Crystal record: TlAu2Sb (P4/mmm)

This crystal was built from InAu2Sb (Pmmm) by replacing In by Tl.

We optimised the atoms and lattice with plane-wave PBEsol in VASP, keeping the symmetry. We then ran the hybrid HSE06 (VASP) on the result. For comparison we relaxed it with the machine-learned potential SevenNet-l3i5 and r2SCAN (VASP).

Computing times, on virtual CPUs of a shared Intel Xeon server
Method | k-points | One run
PBEsol (VASP) | 10×10×7 | 58 s on 1 CPU
r2SCAN (VASP) | 10×10×7 | 2.6 min on 2 CPUs
r2SCAN-L (VASP) | 10×10×7 | 3.3 min on 1 CPU
HSE06 (VASP) | 8×8×6 | 7.4 min on 16 CPUs
HSE03 (VASP) | 8×8×6 | 7.8 min on 16 CPUs
RPA@r2SCAN (VASP) | n/a | 68 min on 16 CPUs
SevenNet-l3i5 | n/a | under 1 s on 1 CPU
One run is the wall time to compute the 4-atom cell from scratch, at fixed geometry with those k-points, plus any analysis of its bands, orbitals and charges, which differs between methods. HSE06 (VASP) takes its exact exchange from every second k-point along each axis. HSE03 (VASP) takes its exact exchange from every second k-point along each axis. The RPA's time for a cell covers about twenty starts of its program, on the primitive cell and several k-meshes, which count as one run.

A machine-learned potential finds that this structure, once disturbed, distorts and gains at least 37 meV per atom. The Fermi velocity is from interpolated bands, which at times puts it 10 to 20% too low. HSE06 tends to make a metal's bands too wide and its moments too large, so a GGA is often nearer to measurement. The density of states is a broadened average over interpolated bands, and can be 20% or more from the value at the Fermi level itself.

Property | PBEsol | HSE06 | SevenNet-l3i5 | r2SCAN
Formation energy (eV/atom) | −0.002 | n/a | 0.000 | −0.033
Volume per atom (Å³) | 23.15 | n/a | 25.28 | 23.96
Bulk modulus (GPa) | n/a | n/a | 59 | n/a
Density of states at E_F (states/eV per atom) | 0.42 | 0.36 | n/a | 0.42
Highest phonon at Γ (cm⁻¹) | n/a | n/a | 102 | n/a
Mean Fermi velocity (10⁵ m/s) | 10.1 | 11.0 | n/a | 10.0

It has no band gap in PBEsol. It has none in HSE06 or HSE03 either.

At 0 K, local-orbital optB88-vdW in the program SIESTA finds no imaginary vibration at the zone centre, though SevenNet-l3i5 finds it unstable, with imaginary vibration in a supercell of 32 atoms (down to 39i cm⁻¹). The RPA's numerical error is about 5 meV per atom in a crystal with a clear gap and 15 in one without, or at times three times that, so it doesn't resolve smaller differences. In RPA@r2SCAN (VASP), at the PBEsol geometry and so with some strain energy, this crystal's formation energy from the elements is 0.039 eV/atom.

The crystal is tetragonal (P4/mmm). Its primitive cell in extended XYZ format, in Å:
4
Lattice="4.0214 0 0 0 4.0214 0 0 0 5.7267" pbc="T T T"
Tl 0 0 2.863
Sb 2.011 2.011 0
Au 0 0 0
Au 2.011 2.011 2.863